Relaxed structures: ZrTiS4

The amount of As in strained ZrTiS4 was varied, by putting it in place of one S atom (next to 3 Ti) in cells of 24 and 6 atoms. In each cell the atoms and the lattice normal to the strained plane relaxed.

As substituting for S (next to 3 Ti) in ZrTiS4 (P-3m1), under +1% of biaxial strain in the (0001) plane, 6.25% As, relaxed in PBE+D3(BJ) (VASP):
{"group": "P3m1", "cell": {"a": 7.085, "c": 11.074}, "sites": [["As", "1a", 0, 0, 0.8626], ["S", "1a", 0, 0, 0.3635], ["S", "1c", "2/3", "1/3", 0.1246], ["S", "1c", "2/3", "1/3", 0.6347], ["S", "3d", 0.0015, 0.5007, 0.8779], ["S", "3d", 0.0049, 0.5024, 0.3658], ["S", "3d", 0.1637, 0.3275, 0.638], ["S", "3d", 0.1662, 0.3324, 0.1206], ["Ti", "1b", "1/3", "2/3", 0.9979], ["Ti", "3d", 0.338, 0.169, 0.0024], ["Zr", "1b", "1/3", "2/3", 0.5065], ["Zr", "3d", 0.3338, 0.1669, 0.4987]]}

As substituting for S (next to 3 Ti) in ZrTiS4 (P-3m1), under +1% of biaxial strain in the (0001) plane, 25% As, relaxed in PBE+D3(BJ) (VASP):
6
Lattice="3.5426 0 0 -1.7713 3.068 0 0 0 11.157" pbc="T T T"
Ti 0 0 0.106
S 1.771 1.023 1.368
S 0 2.045 4.097
Zr 0 0 5.59
S 1.771 1.023 7.126
As 0 2.045 9.605
